Relaxed structures: In5AlAs6

In In5AlAs6 at 6 GPa, every In atom was replaced by Ga or Sb. Each began in the structure of In5AlAs6, and the atoms and the lattice relaxed at 6 GPa within its symmetry.

In5AlAs6 (P-4m2), at 6 GPa, relaxed in AM05 (SIESTA):
{"group": "P-4m2", "cell": {"a": 4.165, "c": 17.651}, "sites": [["Al", "1d", 0, 0, 0.5], ["As", "2g", 0, 0.5, 0.0855], ["As", "2g", 0, 0.5, 0.4283], ["As", "2g", 0, 0.5, 0.7435], ["In", "1b", 0.5, 0.5, 0], ["In", "2e", 0, 0, 0.171], ["In", "2f", 0.5, 0.5, 0.342]]}

Ga5AlAs6 (P-4m2), at 6 GPa, relaxed in r2SCAN (VASP):
{"group": "P-4m2", "cell": {"a": 3.917, "c": 16.606}, "sites": [["Al", "1d", 0, 0, 0.5], ["As", "2g", 0, 0.5, 0.0833], ["As", "2g", 0, 0.5, 0.4167], ["As", "2g", 0, 0.5, 0.7502], ["Ga", "1b", 0.5, 0.5, 0], ["Ga", "2e", 0, 0, 0.1666], ["Ga", "2f", 0.5, 0.5, 0.333]]}

Ga5AlAs6 (P-4m2), at 6 GPa, relaxed in PBEsol (VASP):
{"group": "P-4m2", "cell": {"a": 3.912, "c": 16.574}, "sites": [["Al", "1d", 0, 0, 0.5], ["As", "2g", 0, 0.5, 0.0832], ["As", "2g", 0, 0.5, 0.4164], ["As", "2g", 0, 0.5, 0.7504], ["Ga", "1b", 0.5, 0.5, 0], ["Ga", "2e", 0, 0, 0.1664], ["Ga", "2f", 0.5, 0.5, 0.3329]]}

Ga5AlAs6 (P-4m2), at 6 GPa, relaxed in AM05 (SIESTA):
{"group": "P-4m2", "cell": {"a": 3.938, "c": 16.69}, "sites": [["Al", "1d", 0, 0, 0.5], ["As", "2g", 0, 0.5, 0.0833], ["As", "2g", 0, 0.5, 0.4168], ["As", "2g", 0, 0.5, 0.7501], ["Ga", "1b", 0.5, 0.5, 0], ["Ga", "2e", 0, 0, 0.1666], ["Ga", "2f", 0.5, 0.5, 0.3332]]}

Sb5AlAs6 (P-4m2), at 6 GPa, relaxed in r2SCAN (VASP):
{"group": "P-4m2", "cell": {"a": 3.772, "c": 22.097}, "sites": [["Al", "1d", 0, 0, 0.5], ["As", "2g", 0, 0.5, 0.0866], ["As", "2g", 0, 0.5, 0.435], ["As", "2g", 0, 0.5, 0.7391], ["Sb", "1b", 0.5, 0.5, 0], ["Sb", "2e", 0, 0, 0.1733], ["Sb", "2f", 0.5, 0.5, 0.3495]]}

Sb5AlAs6 (P-4m2), at 6 GPa, relaxed in PBEsol (VASP):
{"group": "P-4m2", "cell": {"a": 3.721, "c": 22.18}, "sites": [["Al", "1d", 0, 0, 0.5], ["As", "2g", 0, 0.5, 0.0864], ["As", "2g", 0, 0.5, 0.4337], ["As", "2g", 0, 0.5, 0.7396], ["Sb", "1b", 0.5, 0.5, 0], ["Sb", "2e", 0, 0, 0.173], ["Sb", "2f", 0.5, 0.5, 0.3483]]}

Sb5AlAs6 (P-4m2), at 6 GPa, relaxed in AM05 (SIESTA):
{"group": "P-4m2", "cell": {"a": 3.762, "c": 22.294}, "sites": [["Al", "1d", 0, 0, 0.5], ["As", "2g", 0, 0.5, 0.0867], ["As", "2g", 0, 0.5, 0.4345], ["As", "2g", 0, 0.5, 0.7391], ["Sb", "1b", 0.5, 0.5, 0], ["Sb", "2e", 0, 0, 0.1734], ["Sb", "2f", 0.5, 0.5, 0.3491]]}
